Relaxed structures: GeAsSe

A uniaxial stress strained GeAsSe along [100]. Positive strain is tensile. The atoms and the rest of the lattice relaxed, so that the only stress is the imposed one.

GeAsSe (Pnna), relaxed in r2SCAN+D3(BJ) (VASP):
{"group": "Pnna", "cell": {"a": 5.082, "b": 10.18, "c": 11.89}, "sites": [["As", "8e", 0.0787, 0.5856, 0.8692], ["Ge", "4c", 0.25, 0, 0.2345], ["Ge", "4d", 0.2051, 0.25, 0.75], ["Se", "8e", 0.0715, 0.6564, 0.39]]}

GeAsSe (Pnna), relaxed in rev-vdW-DF2 (Quantum ESPRESSO):
{"group": "Pnna", "cell": {"a": 5.14, "b": 10.282, "c": 11.756}, "sites": [["As", "8e", 0.0786, 0.5865, 0.874], ["Ge", "4c", 0.25, 0, 0.2362], ["Ge", "4d", 0.2044, 0.25, 0.75], ["Se", "8e", 0.0749, 0.6566, 0.3927]]}

GeAsSe (Pnna), +1.5% uniaxial strain along [100], relaxed in r2SCAN+D3(BJ) (VASP):
{"group": "Pnna", "cell": {"a": 5.158, "b": 10.107, "c": 11.824}, "sites": [["As", "8e", 0.0795, 0.5854, 0.8696], ["Ge", "4c", 0.25, 0, 0.2352], ["Ge", "4d", 0.2044, 0.25, 0.75], ["Se", "8e", 0.0715, 0.6569, 0.3904]]}

GeAsSe (Pnna), +1.5% uniaxial strain along [100], relaxed in rev-vdW-DF2 (Quantum ESPRESSO):
{"group": "Pnna", "cell": {"a": 5.216, "b": 10.212, "c": 11.694}, "sites": [["As", "8e", 0.0794, 0.5864, 0.8743], ["Ge", "4c", 0.25, 0, 0.2368], ["Ge", "4d", 0.2036, 0.25, 0.75], ["Se", "8e", 0.0748, 0.6571, 0.393]]}

GeAsSe (Pnna), +3% uniaxial strain along [100], relaxed in r2SCAN+D3(BJ) (VASP):
{"group": "Pnna", "cell": {"a": 5.235, "b": 10.038, "c": 11.761}, "sites": [["As", "8e", 0.0805, 0.5854, 0.8702], ["Ge", "4c", 0.25, 0, 0.2363], ["Ge", "4d", 0.2035, 0.25, 0.75], ["Se", "8e", 0.0718, 0.6571, 0.3906]]}

GeAsSe (Pnna), +3% uniaxial strain along [100], relaxed in rev-vdW-DF2 (Quantum ESPRESSO):
{"group": "Pnna", "cell": {"a": 5.293, "b": 10.147, "c": 11.633}, "sites": [["As", "8e", 0.0801, 0.5862, 0.8746], ["Ge", "4c", 0.25, 0, 0.2372], ["Ge", "4d", 0.2028, 0.25, 0.75], ["Se", "8e", 0.0747, 0.6577, 0.3935]]}

GeAsSe (Pnna), +4.5% uniaxial strain along [100], relaxed in r2SCAN+D3(BJ) (VASP):
{"group": "Pnna", "cell": {"a": 5.311, "b": 9.978, "c": 11.715}, "sites": [["As", "8e", 0.0814, 0.5852, 0.8702], ["Ge", "4c", 0.25, 0, 0.2366], ["Ge", "4d", 0.2023, 0.25, 0.75], ["Se", "8e", 0.0717, 0.6576, 0.3908]]}

GeAsSe (Pnna), +4.5% uniaxial strain along [100], relaxed in rev-vdW-DF2 (Quantum ESPRESSO):
{"group": "Pnna", "cell": {"a": 5.371, "b": 10.084, "c": 11.575}, "sites": [["As", "8e", 0.0809, 0.5859, 0.8746], ["Ge", "4c", 0.25, 0, 0.2374], ["Ge", "4d", 0.2015, 0.25, 0.75], ["Se", "8e", 0.0746, 0.6583, 0.394]]}

GeAsSe (Pnna), +4.5% uniaxial strain along [100], other dimensions held, relaxed in r2SCAN+D3(BJ) (VASP):
{"group": "Pnna", "cell": {"a": 5.311, "b": 10.18, "c": 11.894}, "sites": [["As", "8e", 0.0832, 0.5846, 0.8671], ["Ge", "4c", 0.25, 0, 0.2354], ["Ge", "4d", 0.2004, 0.25, 0.75], ["Se", "8e", 0.0726, 0.6572, 0.3888]]}

GeAsSe (Pnna), +4.5% uniaxial strain along [100], other dimensions held, relaxed in rev-vdW-DF2 (Quantum ESPRESSO):
{"group": "Pnna", "cell": {"a": 5.371, "b": 10.282, "c": 11.762}, "sites": [["As", "8e", 0.0832, 0.5855, 0.8718], ["Ge", "4c", 0.25, 0, 0.2371], ["Ge", "4d", 0.199, 0.25, 0.75], ["Se", "8e", 0.0758, 0.6574, 0.3915]]}
